Relaxed structures: V2O3

In V2O3, every V atom was replaced by Ti, Ga or In. Each began in the structure of V2O3, and the atoms and the lattice relaxed within its symmetry.

Ti2O3 (R-3c), held on the lattice of V2O3, relaxed in PBEsol (VASP):
{"group": "R-3c", "cell": {"a": 4.781, "c": 14.244}, "sites": [["O", "18e", 0, 0.3167, 0.75], ["Ti", "12c", 0, 0, 0.1567]]}
